Crystal record: Mn2PBr (P-6m2)

Mn2PBr was built from Cu2PBr (P-6m2; itself made from CuSe by substitution) by replacing Cu by Mn.

rev-vdW-DF2: plane-wave DFT (VASP), gave the structure

Computing times, on virtual CPUs of a shared server
Method | k-points | One run
rev-vdW-DF2 (VASP) | 9×9×2 | 4 min on 16 CPUs
One run is the wall time to compute the 12-atom cell from scratch, at fixed geometry with those k-points, plus any analysis of its bands, orbitals and charges, which differs between methods.

A machine-learned potential finds that this structure, once disturbed, distorts and gains at least 366 meV per atom. The density of states is a broadened average over interpolated bands, and can be 20% or more from the value at the Fermi level itself. The formation energy's elemental references include the Br2 molecule, antiferromagnetic fcc Mn and orthorhombic P. The spins were started parallel, and another order may lie lower.

The crystal is hexagonal (P-6m2). Its primitive cell in extended XYZ format, in Å:
12
Lattice="3.8536 0 0 -1.9268 3.3373 0 0 0 19.7273" pbc="T T T"
P 1.927 1.112 9.864
P 0 0 7.418
P 0 0 12.31
Mn 1.927 1.112 0
Mn 0 2.225 9.864
Mn 1.927 1.112 7.759
Mn 0 2.225 17.184
Mn 0 2.225 2.543
Mn 1.927 1.112 11.968
Br 0 2.225 0
Br 0 0 15.873
Br 0 0 3.855

In rev-vdW-DF2 it is unstable against its elements.

Property | rev-vdW-DF2
Formation energy (eV/atom) | 0.143
Spin moment per atom (μB) | 1.38
Volume per atom (Å³) | 21.14
Density of states within 0.4 eV of E_F (states/eV per atom) | 0.75

It has no band gap in rev-vdW-DF2, and the states at the Fermi level are mainly Mn d.